Crystal record: Ti2V2GeSi7 (C2)

The starting structure is that of TiSi2 (Fddd), with 1/8 of the Si replaced by Ge and 1/2 of the Ti replaced by V in one ordered arrangement.

We optimised the atoms and lattice with plane-wave PBE in VASP, keeping the symmetry. For comparison we relaxed it with the machine-learned potential SevenNet-0.

Computing times, on virtual CPUs of a shared server
Method | k-points | One run
PBE (VASP) | 6×6×7 | not given
r2SCAN (GPAW) | 6×6×7 | 6.4 min on 8 CPUs
SevenNet-0 | n/a | under 1 s on 1 CPU
One run is the wall time to compute the 12-atom cell from scratch, at fixed geometry with those k-points, plus any analysis of its bands, orbitals and charges, which differs between methods.

The density of states is a broadened average over interpolated bands, and can be 20% or more from the value at the Fermi level itself.

The crystal is monoclinic (C2). Its primitive cell in extended XYZ format, in Å:
12
Lattice="4.2478 -4.0921 -0.0008 4.2478 4.0921 -0.0008 -0.0009 0 4.726" pbc="T T T"
Si 6.397 -0.701 1.146
Si 2.128 0.721 1.192
Si 4.247 1.349 2.362
Si 2.098 -0.701 3.578
Si 6.367 0.721 3.532
Si 4.248 -2.811 -0.001
Si 4.248 2.763 -0.001
Ti 4.248 0.017 -0.001
Ti 4.247 4.081 2.362
V 6.352 2.036 1.165
V 2.143 2.036 3.559
Ge 4.247 -1.326 2.362

Method | Formation energy (eV/atom) | Bulk modulus (GPa) | Density of states within 0.4 eV of E_F (states/eV per atom)
PBE | −0.465 | n/a | 0.38
SevenNet-0 | −0.501 | 159 | n/a

At 0 K, SevenNet-0 finds no imaginary vibration in a supercell of 24 atoms.